Magnetic moments of Er2Ni12As7 (P-6)

The starting structure is Materials Project mp-542718.

VASP relaxed the atoms and the lattice in PBE, with PBE PAW potentials (Ni_pv, As, Er_3), a 520 eV cutoff, Gaussian smearing of 0.1 eV and 3×3×7 k-points along the computed cell's own vectors. The spins are collinear and spin–orbit coupling is left out, so no moment has an orbital part. An atom's moment is the part within a sphere round it, so the atoms' moments needn't add up to the cell's.

Computing times, on virtual CPUs of a shared server
Method | k-points | Work | Runs | Total CPU time
PBE (VASP) | 3×3×7 | 1 cell of 21 atoms, relaxed | 4 | 4.1 h
A total includes any relaxation, mostly from another method's geometry, and further runs for band edges, spin states, other properties or references, whose cells and meshes can differ.

The 4f electrons of Er are frozen in the core, as in Er³⁺, so no computed moment includes theirs. By Hund's rules the free ion has 9 μB, from spin and orbit together, and a crystal's field can lower that. The PBE formation energy is against the pure elements, each relaxed by the same method, and has no fitted corrections. In a test on known compounds, such values lay typically 0.05 eV per atom from measured enthalpies, and over 0.18 in one case of ten. It doesn't show whether the crystal is stable against other compounds.

The crystal is hexagonal, P-6 (No. 174), with a = 9.335 Å, c = 3.820 Å. These and the sites are of the conventional cell, and the computed one has 21 atoms.

Element | Site | Position | Spin moment in PBE, without the 4f electrons of Er (μB)
Ni | 3j | 0.4393, 0.0573, 0 | 0.00
Ni | 3j | 0.1517, 0.2809, 0 | 0.00
Ni | 3k | 0.0487, 0.6231, 1/2 | 0.00
Ni | 3k | 0.2101, 0.0954, 1/2 | 0.00
As | 1a | 0, 0, 0 | 0.00
As | 3j | 0.4041, 0.2860, 0 | 0.00
As | 3k | 0.1098, 0.4080, 1/2 | 0.00
Er | 1f | 2/3, 1/3, 1/2 | 0.00
Er | 1c | 1/3, 2/3, 0 | 0.00

Property | Method and value
Net spin moment of the 21-atom cell, without the 4f electrons of Er | PBE gives 0.00 μB
Formation energy | PBE gives −0.526 eV/atom
Volume | PBE gives 13.73 Å³ per atom

In PBE the state given has no atom with a moment of 0.1 μB or more, and no gap or one of under 0.1 eV. Its spins started with sizes of 1.5 μB on Ni. The crystal was first relaxed from a start with parallel spins, and two other patterns of signs were then tried at that geometry. Both ended with much the same moments as the first. An order that wasn't tried may lie lower. The relaxation kept the symmetry of the atoms and their starting spins. Any distortions of under 0.02 Å were then averaged out.

The measured lattice constant a is 9.3505 Å (Crystallography Open Database entry 1529070, 2007), while PBE gives 9.335 Å. The measured lattice constant c is 3.7981 Å (Crystallography Open Database entry 1529070, 2007), while PBE gives 3.820 Å.